Relaxed structures: P

In pure P, a fraction x of the P atoms was replaced by As. Every composition used one cell of 8 atoms, and the atoms and the lattice relaxed.

AsP7 (P1), relaxed in r2SCAN+D3(BJ) (our DFT code):
8
Lattice="3.3393 -0.059 4.4768 -3.339 -0.0586 4.4766 1.6698 -5.3419 0.0702" pbc="T T T"
P 1.67 -1.111 1.812
P 0.001 -4.337 2.739
P -1.627 -4.354 4.217
P 1.628 -4.351 4.219
P 0.01 -1.136 4.834
P 3.329 -1.139 4.837
P 1.67 -1.15 6.313
As 0 -4.26 7.123

AsP7 (P1), relaxed in rVV10 (our DFT code):
8
Lattice="3.3962 -0.0665 4.564 -3.3957 -0.0671 4.5636 1.6976 -5.4159 0.0801" pbc="T T T"
P 1.699 -1.137 1.843
P 0 -4.398 2.804
P -1.649 -4.42 4.315
P 1.648 -4.413 4.316
P 0.011 -1.164 4.921
P 3.386 -1.169 4.927
P 1.697 -1.182 6.433
As 0 -4.316 7.271

AsP7 (P1), relaxed in vdW-DF2 (VASP):
8
Lattice="3.4443 -0.0796 4.7689 -3.4438 -0.0805 4.7685 1.7213 -5.6928 0.0955" pbc="T T T"
P -0.001 -4.684 2.974
P -1.667 -4.702 4.498
P 1.665 -4.696 4.499
P 0.012 -1.18 5.166
P 3.433 -1.185 5.171
P -1.721 -1.231 6.66
P 1.721 -1.207 6.692
As 0 -4.606 7.639

As3P (P-1), relaxed in r2SCAN+D3(BJ) (our DFT code):
{"group": "P-1", "cell": {"a": 5.765, "b": 5.816, "c": 5.818, "alpha": 104.53, "beta": 101.71, "gamma": 99.94}, "sites": [["As", "2i", 0.2108, 0.8285, 0.7767], ["As", "2i", 0.2148, 0.2659, 0.8502], ["As", "2i", 0.2188, 0.7565, 0.3426], ["P", "2i", 0.2019, 0.3366, 0.2628]]}

As3P (P-1), relaxed in rVV10 (our DFT code):
{"group": "P-1", "cell": {"a": 5.841, "b": 5.925, "c": 5.927, "alpha": 103.8, "beta": 102.19, "gamma": 99.85}, "sites": [["As", "2i", 0.2119, 0.8263, 0.7793], ["As", "2i", 0.2176, 0.267, 0.8518], ["As", "2i", 0.2238, 0.7556, 0.3434], ["P", "2i", 0.2055, 0.3349, 0.2653]]}

As3P (P-1), relaxed in vdW-DF2 (VASP):
{"group": "P-1", "cell": {"a": 6.125, "b": 6.173, "c": 6.175, "alpha": 106.0, "beta": 101.7, "gamma": 98.96}, "sites": [["As", "2i", 0.2047, 0.8266, 0.7745], ["As", "2i", 0.2091, 0.261, 0.8539], ["As", "2i", 0.2141, 0.7487, 0.3439], ["P", "2i", 0.1958, 0.3352, 0.2598]]}

As (started in Cmce), relaxed in rVV10 (our DFT code):
{"group": "P2_1/c", "cell": {"a": 5.93, "b": 4.672, "c": 3.758, "beta": 108.46}, "sites": [["As", "4e", 0.2181, 0.0674, 0.1089]]}

As (started in Cmce), relaxed in vdW-DF2 (VASP):
{"group": "P2_1/c", "cell": {"a": 6.217, "b": 4.973, "c": 3.816, "beta": 107.86}, "sites": [["As", "4e", 0.2097, 0.0748, 0.1048]]}
